Relaxed structures: TiVO4

Biaxial strain was applied to TiVO4 in the (100) plane. Positive strain is tensile. Indices refer to the conventional cell of the ordered crystal (Cmmm). On the tetragonal axes of the simpler crystal in which V and Ti aren't told apart, (100) is of the type {110}. The atoms and the rest of the lattice relaxed, so that the only stress is the imposed one.

TiVO4 (Cmmm), -1.6% biaxial strain in the (100) plane, spin-polarized, relaxed in PBEsol (Quantum ESPRESSO):
{"group": "Cmmm", "cell": {"a": 6.397, "b": 6.478, "c": 2.829}, "sites": [["O", "4h", 0.1945, 0.5, 0.5], ["O", "4i", 0, 0.201, 0], ["Ti", "2d", 0, 0, 0.5], ["V", "2b", 0, 0.5, 0]]}

TiVO4 (Cmmm), -2.4% biaxial strain in the (100) plane, other dimensions held, spin-polarized, relaxed in PBEsol (Quantum ESPRESSO):
{"group": "Cmmm", "cell": {"a": 6.345, "b": 6.44, "c": 2.806}, "sites": [["O", "4h", 0.1953, 0.5, 0.5], ["O", "4i", 0, 0.202, 0], ["Ti", "2d", 0, 0, 0.5], ["V", "2b", 0, 0.5, 0]]}
